Crystal record: LaOsH6 (R-3m)

This crystal was built from ThOsH6 (R-3m) by replacing Th by La.

How was it computed?
The geometry is from r2SCAN (our DFT code, 500 eV cutoff) under symmetry constraints. Values from PBEsol (our DFT code) and the machine-learned potential MACE-MPA-0 follow a separate relaxation.

Computing times, on virtual CPUs of a shared AMD EPYC server
Method | k-points | One run
r2SCAN (our DFT code) | 9×9×9 | 53 s on 1 CPU
r2SCAN (VASP) | 9×9×9 | not given
PBEsol (our DFT code) | 9×9×9 | 27 s on 1 CPU
r2SCAN (our DFT code, second run) | 9×9×9 | 36 s on 1 CPU
SCAN+rVV10 (VASP) | 9×9×9 | not given
r2SCAN+SOC (VASP) | 9×9×9 | not given
HSE06 (our DFT code) | 9×9×9 | 39 s on 8 CPUs
HISS (our DFT code) | 5×5×5 | 64 s on 1 CPU
MACE-MPA-0 | n/a | under 1 s on 1 CPU
One run is the wall time to compute the 8-atom cell from scratch, at fixed geometry with those k-points, plus any analysis of its bands, orbitals and charges, which differs between methods.

A machine-learned potential finds that this structure, once disturbed, distorts and gains at least 101 meV per atom. r2SCAN tends to overstate a metal's moments. The density of states is a broadened average over interpolated bands, and can be 20% or more from the value at the Fermi level itself. The spins were started parallel, and another order may lie lower.

Where are the atoms?
The crystal is trigonal (R-3m). Its primitive cell in POSCAR format:
LaOsH6
1.0
0 -3.8307 2.7743
-2.4026 -3.8307 -1.3871
2.4026 -3.8307 -1.3871
H Os La
6 1 1
Direct
0.3969 0.9271 0.3969
0.6031 0.0729 0.6031
0.3969 0.3969 0.9271
0.6031 0.6031 0.0729
0.9271 0.3969 0.3969
0.0729 0.6031 0.6031
0.5 0.5 0.5
0 0 0

What is known of its stability?
At 0 K, PBEsol finds it unstable, with imaginary vibration at the zone centre (down to 995i cm⁻¹).

What does the calculation predict?
Property | r2SCAN | PBEsol | MACE-MPA-0
Formation energy (eV/atom) | −0.313 | −0.268 | −0.321
Spin moment per atom (μB) | 0.12 | 0.10 | n/a
Volume per atom (Å³) | 9.58 | 8.82 | 9.11
Bulk modulus (GPa) | n/a | 63 | 62
Density of states at E_F (states/eV per atom) | 0.13 | 0.30 | n/a
Shear modulus (GPa) | n/a | 15 | 25

It has no band gap in r2SCAN, and the states at the Fermi level are mainly Os d.